Relaxed structures: RbF

Biaxial strain was applied to RbF in the (110) plane. Positive strain is tensile. The atoms and the rest of the lattice relaxed, so that the only stress is the imposed one.

RbF (Fm-3m), relaxed in RPBE+D3 (VASP):
{"group": "Fm-3m", "cell": {"a": 5.887}, "sites": [["F", "4b", 0, 0, 0.5], ["Rb", "4a", 0, 0, 0]]}

RbF (Fm-3m), relaxed in PBE+D4 (CP2K):
{"group": "Fm-3m", "cell": {"a": 5.724}, "sites": [["F", "4b", 0, 0, 0.5], ["Rb", "4a", 0, 0, 0]]}

RbF (Fm-3m), -1% biaxial strain in the (110) plane, relaxed in PBE (our DFT code):
{"group": "Immm", "cell": {"a": 4.02, "b": 4.094, "c": 5.686}, "sites": [["F", "2c", 0, 0, 0.5], ["Rb", "2a", 0, 0, 0]]}

RbF (Fm-3m), -1% biaxial strain in the (110) plane, relaxed in RPBE+D3 (VASP):
{"group": "Immm", "cell": {"a": 4.121, "b": 4.195, "c": 5.828}, "sites": [["F", "2c", 0, 0, 0.5], ["Rb", "2a", 0, 0, 0]]}

RbF (Fm-3m), -1% biaxial strain in the (110) plane, relaxed in PBE+D4 (CP2K):
{"group": "Immm", "cell": {"a": 4.007, "b": 4.079, "c": 5.666}, "sites": [["F", "2c", 0, 0, 0.5], ["Rb", "2a", 0, 0, 0]]}

RbF (Fm-3m), -2% biaxial strain in the (110) plane, relaxed in PBE (our DFT code):
{"group": "Immm", "cell": {"a": 3.98, "b": 4.129, "c": 5.628}, "sites": [["F", "2c", 0, 0, 0.5], ["Rb", "2a", 0, 0, 0]]}

RbF (Fm-3m), -2% biaxial strain in the (110) plane, relaxed in RPBE+D3 (VASP):
{"group": "Immm", "cell": {"a": 4.08, "b": 4.229, "c": 5.769}, "sites": [["F", "2c", 0, 0, 0.5], ["Rb", "2a", 0, 0, 0]]}

RbF (Fm-3m), -2% biaxial strain in the (110) plane, relaxed in PBE+D4 (CP2K):
{"group": "Immm", "cell": {"a": 3.966, "b": 4.113, "c": 5.609}, "sites": [["F", "2c", 0, 0, 0.5], ["Rb", "2a", 0, 0, 0]]}

RbF (Fm-3m), -3% biaxial strain in the (110) plane, relaxed in PBE (our DFT code):
{"group": "Immm", "cell": {"a": 3.939, "b": 4.165, "c": 5.571}, "sites": [["F", "2c", 0, 0, 0.5], ["Rb", "2a", 0, 0, 0]]}

RbF (Fm-3m), -3% biaxial strain in the (110) plane, relaxed in RPBE+D3 (VASP):
{"group": "Immm", "cell": {"a": 4.038, "b": 4.264, "c": 5.711}, "sites": [["F", "2c", 0, 0, 0.5], ["Rb", "2a", 0, 0, 0]]}

RbF (Fm-3m), -3% biaxial strain in the (110) plane, relaxed in PBE+D4 (CP2K):
{"group": "Immm", "cell": {"a": 3.926, "b": 4.149, "c": 5.552}, "sites": [["F", "2c", 0, 0, 0.5], ["Rb", "2a", 0, 0, 0]]}

RbF (Fm-3m), -3% biaxial strain in the (110) plane, other dimensions held, relaxed in PBE (our DFT code):
{"group": "Immm", "cell": {"a": 3.939, "b": 4.061, "c": 5.571}, "sites": [["F", "2c", 0, 0, 0.5], ["Rb", "2a", 0, 0, 0]]}

RbF (Fm-3m), -3% biaxial strain in the (110) plane, other dimensions held, relaxed in RPBE+D3 (VASP):
{"group": "Immm", "cell": {"a": 4.038, "b": 4.163, "c": 5.711}, "sites": [["F", "2c", 0, 0, 0.5], ["Rb", "2a", 0, 0, 0]]}

RbF (Fm-3m), -3% biaxial strain in the (110) plane, other dimensions held, relaxed in PBE+D4 (CP2K):
{"group": "Immm", "cell": {"a": 3.926, "b": 4.047, "c": 5.552}, "sites": [["F", "2c", 0, 0, 0.5], ["Rb", "2a", 0, 0, 0]]}
